ScTaPb2 (Pmmm)

ScTaPb2 was modelled from ScTaSi2 (Pmc21; itself made from TiSi by substitution) by replacing Si by Pb.

The geometry is from PBEsol (420 eV cutoff) under symmetry constraints. Single-point runs followed with r2SCAN+rVV10+SOC. Values from the machine-learned potential PET-MAD-S 1.6 follow a separate relaxation.

Computing times, on virtual CPUs of a shared Intel Xeon (Granite Rapids) server
Method | k-points | One run
PBEsol | 9×7×5 | 1.7 min on 1 CPU
r2SCAN+rVV10+SOC | 9×7×5 | 9.9 min on 4 CPUs
PET-MAD-S 1.6 | n/a | under 1 s on 1 CPU
One run is the wall time to compute the 8-atom cell from scratch, at fixed geometry with those k-points, plus any analysis of its bands, orbitals and charges, which differs between methods.

An atom moved by 0.9 Å as the cell relaxed, so its bonds may not be those that it was built with. The cell's proportions changed by 27% as it relaxed. The density of states is a broadened average over interpolated bands, and can be 20% or more from the value at the Fermi level itself.

The crystal is orthorhombic, Pmmm (No. 47), with a = 4.176 Å, b = 4.178 Å, c = 5.033 Å. Its sites are Pb 1c (0, 0, 1/2), 1e (0, 1/2, 0); Sc 1h (1/2, 1/2, 1/2); Ta 1b (1/2, 0, 0).

Property | PBEsol | r2SCAN+rVV10+SOC | PET-MAD-S 1.6
Formation energy (eV/atom) | 0.175 | n/a | 0.189
Volume per atom (Å³) | 21.95 | n/a | 22.59
Bulk modulus (GPa) | n/a | n/a | 90
Density of states within 0.4 eV of E_F (states/eV per atom) | 0.66 | 0.51 | n/a

It has no band gap in PBEsol, and the states at the Fermi level are mainly Ta d and Sc d.

At 0 K, PET-MAD-S 1.6 finds it unstable, with imaginary vibration in a supercell of 32 atoms (down to 48i cm⁻¹). In PBEsol it is unstable against its elements.